Relaxed structures: ScInN2

One point defect at a time was put into ScInN2: Sc-on-In antisite; N interstitial; Li interstitial. The perfect cell has 32 atoms. Its lattice was held, and the atoms relaxed.

ScInN2 (C2/c), relaxed in r2SCAN:
{"group": "C2/c", "cell": {"a": 11.229, "b": 6.464, "c": 5.61, "beta": 109.15}, "sites": [["In", "8f", 0.1251, 0.3728, 0.9956], ["N", "4e", 0, 0.1109, 0.75], ["N", "4e", 0, 0.3717, 0.25], ["N", "8f", 0.2476, 0.1249, 0.2565], ["Sc", "8f", 0.1252, 0.125, 0.499]]}

A neutral Sc-on-In antisite in ScInN2 (C2/c), 32-atom cell, relaxed in r2SCAN:
32
Lattice="0 -6.4638 0 5.6145 3.2319 0.0167 -3.7116 0 10.5879" pbc="T T T"
Sc 4.213 -4.033 0.028
Sc 4.207 -0.805 0.013
N 2.37 -4.033 1.298
N 5.118 -2.478 1.303
N 2.336 -0.802 1.345
N 5.137 0.838 1.315
In 0.47 -4.05 2.609
Sc 0.475 -0.807 2.644
Sc 3.274 -2.419 2.659
In 3.272 0.82 2.668
N 1.447 -2.419 3.938
N 4.222 -0.825 3.988
N 1.374 0.812 4.005
N 4.222 2.517 3.981
Sc 2.349 -4.042 5.308
In -0.444 -2.414 5.275
In 2.347 -0.822 5.331
Sc -0.451 0.809 5.294
N -2.314 -5.749 6.621
N 0.524 -4.046 6.599
N -2.317 -2.41 6.625
N 0.453 -0.809 6.658
Sc -1.376 -0.818 7.939
In -1.366 -4.06 7.952
Sc 1.429 -2.432 7.962
In 1.419 0.809 7.985
N -0.369 -2.391 9.263
N 2.346 -0.854 9.307
N -3.246 -0.735 9.259
N -0.465 0.762 9.35
In -2.291 -2.398 10.577
Sc -2.305 0.808 10.589

A neutral N interstitial in ScInN2 (C2/c), 32-atom cell, spin-polarized, relaxed in r2SCAN:
33
Lattice="0 -6.4638 0 5.6145 3.2319 0.0167 -3.7116 0 10.5879" pbc="T T T"
Sc 1.39 0.8 0.026
N 5.206 0.832 0.74
N -0.463 -5.727 1.383
N 2.381 -4.048 1.365
N 2.307 -0.816 1.418
N -0.519 -2.398 2.044
In 0.531 -4.118 2.793
Sc 3.298 -2.432 2.758
Sc 0.545 -0.736 2.785
In 3.161 0.789 2.84
N -1.396 -4.101 4.107
N 1.505 -2.414 4.071
N -1.4 -0.678 4.091
N 1.376 0.796 4.125
In -0.441 -2.398 5.327
In 2.354 -0.841 5.443
Sc -0.468 0.808 5.393
Sc 2.37 2.447 5.397
N -2.319 -5.763 6.677
N 0.526 -4.034 6.652
N -2.319 -2.406 6.677
N 0.45 -0.802 6.72
In -1.378 -4.073 7.929
Sc 1.444 -2.424 7.978
Sc -1.394 -0.784 7.974
In 1.417 0.833 8.044
N -0.4 -2.436 9.246
N 2.372 -0.869 9.264
N -3.239 -0.678 9.264
N -0.529 0.818 9.3
In -2.185 -2.442 10.531
Sc 0.432 -3.968 10.587
In 0.445 -0.886 10.578

A neutral Li interstitial in ScInN2 (C2/c), 32-atom cell, relaxed in r2SCAN:
33
Lattice="0 -6.4638 0 5.6145 3.2319 0.0167 -3.7116 0 10.5879" pbc="T T T"
In 1.451 -2.416 0.028
Sc 1.442 0.814 0.044
In 4.265 -0.812 0.072
N -0.397 -5.739 1.34
N 2.477 -4.062 1.337
N -0.428 -2.407 1.373
N 2.361 -0.826 1.392
Li 4.289 2.395 1.923
In 0.555 -4.042 2.63
Sc 3.298 -2.301 2.78
Sc 0.673 -0.772 2.792
In 3.247 0.676 2.794
N -1.331 -0.738 3.92
N -1.325 -4.076 4.025
N 1.513 -2.412 3.989
N 1.432 0.808 4.056
In -0.391 -2.409 5.297
Sc 2.41 2.422 5.333
In 2.403 -0.832 5.425
Sc -0.398 0.788 5.358
N -2.262 -5.736 6.632
N 0.576 -4.036 6.613
N -2.262 -2.402 6.627
N 0.505 -0.806 6.662
In -1.329 -4.049 7.924
Sc 1.496 -2.416 7.926
Sc -1.327 -0.799 7.98
In 1.483 0.811 7.981
N -0.365 -2.404 9.248
N -3.188 -4.052 9.287
N -3.19 -0.723 9.267
N -0.419 0.804 9.294
Sc 0.53 -4.001 10.329
